Orthorhombic ZrNbNi2Ge2 from first principles

This crystal was modelled from HfNiGe (Pnma) by replacing 50% of the Hf by Zr in an ordered pattern, then replacing Hf by Nb.

Method
We optimised the atoms and lattice with plane-wave r2SCAN in VASP, keeping the symmetry. For comparison we relaxed it with the machine-learned potential SevenNet-0.

Computing times, on virtual CPUs of a shared Intel Xeon server
Method | k-points | One run
r2SCAN (VASP) | 5×8×4 | 3.8 min on 12 CPUs
SevenNet-0 | n/a | under 1 s on 1 CPU
One run is the wall time to compute the 12-atom cell from scratch, at fixed geometry with those k-points, plus any analysis of its bands, orbitals and charges, which differs between methods.

The properties listed below are for a state with no moment on Ni. The density of states is a broadened average over interpolated bands, and can be 20% or more from the value at the Fermi level itself.

Properties
Property | r2SCAN | SevenNet-0
Formation energy (eV/atom) | −0.678 | −0.657
Volume per atom (Å³) | 14.79 | 15.15
Bulk modulus (GPa) | n/a | 167
Density of states within 0.4 eV of E_F (states/eV per atom) | 0.53 | n/a

It has no band gap in r2SCAN, and the states at the Fermi level are mainly Ni d and Nb d.

Stability
At 0 K, SevenNet-0 finds no imaginary vibration in a supercell of 48 atoms.

Structure
The crystal is orthorhombic (Pmn21). Its primitive cell in extended XYZ format, in Å:
12
Lattice="6.4029 0 0 0 3.8299 0 0 0 7.237" pbc="T T T"
Ni 4.121 0.957 0.467
Ni 2.223 2.872 6.763
Ni 5.483 2.872 4.085
Ni 0.979 0.957 3.145
Ge 4.99 0.957 2.812
Ge 1.507 2.872 4.452
Ge 4.614 2.872 6.43
Ge 1.694 0.957 0.834
Nb 3.341 0.957 4.965
Nb 6.263 2.872 1.346
Zr 3.105 2.872 2.252
Zr 0.097 0.957 5.871